Crystal record: NbMo2PtTe8 (P2/m)

This crystal was modelled from TaMo2PtSe8 (P2/m; itself made from PtSe2 by substitution) by replacing Ta by V, then replacing Se by Te, then replacing V by Nb.

The geometry is from rev-vdW-DF2 (VASP, 500 eV cutoff) under symmetry constraints. Single-point runs followed with mTASK (VASP). Values from r2SCAN+rVV10 (VASP) follow a separate relaxation.

Computing times, on virtual CPUs of a shared Intel Xeon server
Method | k-points | One run
rev-vdW-DF2 (VASP) | 5×9×3 | 2.5 min on 8 CPUs
r2SCAN+rVV10 (VASP) | 5×9×3 | 2.7 min on 16 CPUs
mTASK (VASP) | 5×9×3 | 3.3 min on 6 CPUs
One run is the wall time to compute the 12-atom cell from scratch, at fixed geometry with those k-points, plus any analysis of its bands, orbitals and charges, which differs between methods.

A machine-learned potential finds that this structure, once disturbed, distorts and gains at least 140 meV per atom. mTASK is a more strongly nonlocal form of the meta-GGA TASK, made for the gaps of low-dimensional materials. The density of states is a broadened average over interpolated bands, and can be 20% or more from the value at the Fermi level itself.

The crystal is monoclinic (P2/m). Its primitive cell in extended XYZ format, in Å:
12
Lattice="6.3264 0 0.0032 0 3.6528 0 0.0319 0 13.6626" pbc="T T T"
Te 1.126 1.826 5.034
Te 2.104 0 1.773
Te 1.086 1.826 11.87
Te 2.157 0 8.595
Te 4.201 0 5.07
Te 5.272 1.826 1.796
Te 4.254 0 11.893
Te 5.232 1.826 8.632
Mo 0 0 0
Mo 3.163 1.826 0.002
Nb 0.016 0 6.831
Pt 3.179 1.826 6.833

Property | rev-vdW-DF2 | r2SCAN+rVV10 | mTASK
Formation energy (eV/atom) | −0.129 | −0.181 | n/a
Volume per atom (Å³) | 26.31 | 26.94 | n/a
Density of states within 0.4 eV of E_F (states/eV per atom) | 0.70 | 0.67 | 0.58

It has no band gap in rev-vdW-DF2, and the states at the Fermi level are mainly Mo d, Nb d and Te p.